Relaxed structures: TaTi3Si3Ge

The amount of Zr in strained TaTi3Si3Ge was varied, by putting it in place of one Ti atom (site 2 of 3) in cells of 32 and 16 atoms. In each cell the atoms and the lattice normal to the strained plane relaxed.

TaTi3Si3Ge (Pmm2), under -1.2% of biaxial strain in the (001) plane (on the ordered crystal's own axes), relaxed in PBEsol (VASP):
{"group": "Pmm2", "cell": {"a": 3.533, "b": 4.367, "c": 7.607}, "sites": [["Ge", "1d", 0.5, 0.5, 0.7487], ["Si", "1a", 0, 0, 0.2548], ["Si", "1a", 0, 0, 0.7457], ["Si", "1d", 0.5, 0.5, 0.2508], ["Ta", "1c", 0.5, 0, 0.0001], ["Ti", "1b", 0, 0.5, 0.0071], ["Ti", "1b", 0, 0.5, 0.4929], ["Ti", "1c", 0.5, 0, 0.4999]]}

TaTi3Si3Ge (Pmm2), under -1.2% of biaxial strain in the (001) plane (on the ordered crystal's own axes), relaxed in PBE (GPAW):
{"group": "Pmm2", "cell": {"a": 3.533, "b": 4.367, "c": 7.758}, "sites": [["Ge", "1d", 0.5, 0.5, 0.7488], ["Si", "1a", 0, 0, 0.2544], ["Si", "1a", 0, 0, 0.7462], ["Si", "1d", 0.5, 0.5, 0.2507], ["Ta", "1c", 0.5, 0, 0.0005], ["Ti", "1b", 0, 0.5, 0.0072], ["Ti", "1b", 0, 0.5, 0.4927], ["Ti", "1c", 0.5, 0, 0.4995]]}

Zr substituting for Ti (site 2 of 3) in TaTi3Si3Ge (Pmm2), under -1.2% of biaxial strain in the (001) plane (on the ordered crystal's own axes), 8.33% Zr, relaxed in PBEsol (VASP):
{"group": "Fmm2", "cell": {"a": 8.735, "b": 14.132, "c": 15.323}, "sites": [["Ge", "8b", 0.25, 0.25, 0.4748], ["Ge", "8d", 0.2421, 0, 0.9742], ["Si", "8b", 0.25, 0.25, 0.2248], ["Si", "8c", 0, 0.1239, 0.9754], ["Si", "8c", 0, 0.1253, 0.223], ["Si", "8c", 0, 0.1275, 0.4752], ["Si", "8c", 0, 0.1308, 0.7243], ["Si", "8d", 0.2359, 0, 0.225], ["Ta", "4a", 0, 0, 0.3527], ["Ta", "4a", 0, 0, 0.8445], ["Ta", "8c", 0, 0.2495, 0.3504], ["Ti", "4a", 0, 0, 0.1001], ["Ti", "8c", 0, 0.2499, 0.0987], ["Ti", "16e", 0.2455, 0.1265, 0.1033], ["Ti", "16e", 0.2498, 0.1254, 0.8461], ["Zr", "4a", 0, 0, 0.6015]]}

Zr substituting for Ti (site 2 of 3) in TaTi3Si3Ge (Pmm2), under -1.2% of biaxial strain in the (001) plane (on the ordered crystal's own axes), 16.7% Zr, relaxed in PBEsol (VASP):
16
Lattice="3.533 -4.3675 0 3.533 4.3675 0 -3.533 0 7.7141" pbc="T T T"
Ti 3.533 -0.222 0.053
Ta 5.299 1.962 0.105
Ti 3.533 4.146 0.053
Si 3.619 -2.405 1.922
Si 5.299 -0.337 1.912
Si 1.766 -0.107 1.912
Si 3.447 1.962 1.922
Zr 1.766 -2.405 3.85
Ti 0 -0.222 3.799
Ti 3.533 -0.222 3.799
Ti 1.766 1.962 3.863
Si -0.071 -2.405 5.798
Ge -1.766 -0.298 5.798
Ge 1.766 -0.145 5.798
Si 0.071 1.962 5.798
Ta -1.766 1.962 7.615

Zr substituting for Ti (site 2 of 3) in TaTi3Si3Ge (Pmm2), under -1.2% of biaxial strain in the (001) plane (on the ordered crystal's own axes), 16.7% Zr, relaxed in PBE (GPAW):
16
Lattice="3.533 -4.3675 0 3.533 4.3675 0 -3.533 0 7.8589" pbc="T T T"
Ti 3.533 -0.222 0.056
Ta 5.299 1.962 0.104
Ti 3.533 4.146 0.056
Si 5.299 -0.331 1.948
Si 1.766 -0.112 1.948
Si 3.616 -2.405 1.958
Si 3.45 1.962 1.958
Zr 1.766 -2.405 3.919
Ti 0 -0.222 3.867
Ti 3.533 -0.222 3.867
Ti 1.766 1.962 3.934
Si -0.066 -2.405 5.908
Ge -1.766 -0.291 5.907
Ge 1.766 -0.153 5.907
Si 0.066 1.962 5.908
Ta -1.766 1.962 7.765
